Relaxed structures: IrCo3

In IrCo3, every Co atom was replaced by Al, Ni or Cu. Each began in the structure of IrCo3, and the atoms and the lattice relaxed within its symmetry.

IrCo3 (Pmm2), spin-polarized, relaxed in BLYP (VASP):
{"group": "Pmm2", "cell": {"a": 2.658, "b": 4.188, "c": 4.508}, "sites": [["Co", "1a", 0, 0, 0.1809], ["Co", "1c", 0.5, 0, 0.6596], ["Co", "1d", 0.5, 0.5, 0.3293], ["Ir", "1b", 0, 0.5, 0.8301]]}

IrAl3 (Pmm2), relaxed in PBEsol (Quantum ESPRESSO):
{"group": "Pmm2", "cell": {"a": 2.893, "b": 4.33, "c": 4.578}, "sites": [["Al", "1a", 0, 0, 0.1646], ["Al", "1c", 0.5, 0, 0.6705], ["Al", "1d", 0.5, 0.5, 0.3265], ["Ir", "1b", 0, 0.5, 0.8385]]}

IrAl3 (Pmm2), relaxed in BLYP (VASP):
{"group": "Pmm2", "cell": {"a": 2.99, "b": 4.396, "c": 4.661}, "sites": [["Al", "1a", 0, 0, 0.1625], ["Al", "1c", 0.5, 0, 0.6645], ["Al", "1d", 0.5, 0.5, 0.3254], ["Ir", "1b", 0, 0.5, 0.8476]]}

IrNi3 (Pmm2), spin-polarized, relaxed in BLYP (VASP):
{"group": "Pmm2", "cell": {"a": 2.662, "b": 4.245, "c": 4.479}, "sites": [["Ir", "1b", 0, 0.5, 0.8314], ["Ni", "1a", 0, 0, 0.1723], ["Ni", "1c", 0.5, 0, 0.6645], ["Ni", "1d", 0.5, 0.5, 0.3318]]}

IrCu3 (Pmm2), relaxed in BLYP (VASP):
{"group": "Pmm2", "cell": {"a": 2.734, "b": 4.393, "c": 4.532}, "sites": [["Cu", "1a", 0, 0, 0.1786], ["Cu", "1c", 0.5, 0, 0.6842], ["Cu", "1d", 0.5, 0.5, 0.3194], ["Ir", "1b", 0, 0.5, 0.8178]]}

IrCu3 (Pmm2), held on the lattice of IrCo3, relaxed in PBEsol (Quantum ESPRESSO):
{"group": "Pmm2", "cell": {"a": 2.576, "b": 4.068, "c": 4.373}, "sites": [["Cu", "1a", 0, 0, 0.178], ["Cu", "1c", 0.5, 0, 0.6702], ["Cu", "1d", 0.5, 0.5, 0.3265], ["Ir", "1b", 0, 0.5, 0.8254]]}

IrCu3 (Pmm2), held on the lattice of IrCo3, relaxed in BLYP (VASP):
{"group": "Pmm2", "cell": {"a": 2.66, "b": 4.19, "c": 4.51}, "sites": [["Cu", "1a", 0, 0, 0.1776], ["Cu", "1c", 0.5, 0, 0.6711], ["Cu", "1d", 0.5, 0.5, 0.326], ["Ir", "1b", 0, 0.5, 0.8254]]}
